Orthorhombic W2AgPt from first principles

This crystal was built from W2IrPt (Pmm2; itself made from MoIr by substitution) by replacing Ir by Ag.

How was it computed?
Structure relaxed by PBEsol in a DFT program. Relaxed separately: the machine-learned potential PET-OMAD-S.

Computing times, on virtual CPUs of a shared Intel Xeon (Granite Rapids) server
Method | k-points | Work | Runs | Total CPU time
PBEsol | 13×8×8 | 4 cells of 4 atoms, relaxed, some with phonons, elastic constants, plasma energy and resistivity | 159 | 41 h
r2SCAN | 13×8×8 | 4 cells of 4 atoms, relaxed, some with phonons, elastic constants and plasma energy | 92 | 5.4 h
PET-OMAD-S | n/a | 4 cells of 4 atoms, relaxed, some with phonons and elastic constants | 129 | 0.7 min
This crystal was computed as one of a series. A total includes any relaxation, mostly from another method's geometry, and further runs for band edges, spin states, other properties or references, whose cells and meshes can differ.

The plasma energy is the unscreened one, from the bands' slopes on the Fermi surface, which was sampled on a fine grid of its own, and not on the k-mesh. It is not the plasmon's energy, which is shifted by transitions between bands. Among metals that have been measured, Drude fits to optical data mostly come within 10% of such values for simple and noble metals. They are up to about 40% lower for transition metals and their compounds, and lower still for strongly correlated ones. The mean over directions is a root mean square. Spin-orbit coupling can matter with Pt and W: in tests on metals with 5d elements, it lowered the plasma energy by 5% typically and 17% at most. The resistivity is only the part that phonons cause in a perfect, ordered crystal, by the Boltzmann equation with harmonic phonons and no thermal expansion. In tests, half of 39 compounds measured 1.2 to 2 times PBEsol's, in part from their defects. A third measured more, carbides often several times as much, and a few somewhat less. Spin-orbit coupling is left out, and can matter with Pt or W: in tests with Ta, W, Re, Ir and Pt, leaving it out put the resistivity 4 to 36% low. The mean over directions is the inverse of the mean conductivity, and is near a polycrystal's value.

Where are the atoms?
The crystal is orthorhombic (Pmm2). Its primitive cell in JSON:
{"lattice_angstrom": [[2.7263, 0.0, 0.0], [0.0, 4.5197, 0.0], [0.0, 0.0, 4.9996]], "species": ["W", "W", "Ag", "Pt"], "fractional": [[0.0, 0.0, 0.1552], [0.0, 0.5, 0.8482], [0.5, 0.0, 0.653], [0.5, 0.5, 0.3436]]}

What does the calculation predict?
Property | Method and value
Formation energy (eV/atom) | PBEsol gives 0.203, PET-OMAD-S gives 0.230
Volume per atom (Å³) | PBEsol gives 15.40, PET-OMAD-S gives 15.42
Resistivity from phonons at 300 K (mean over directions), in μΩ cm | PBEsol gives 20.7
Drude plasma energy (mean over directions), in eV | PBEsol gives 4.50

It has no band gap in PBEsol, and the states at the Fermi level are mainly W d.

What is known of its stability?
At 0 K, PBEsol finds no imaginary vibration in a supercell of 144 atoms. In PBEsol it is unstable against its elements.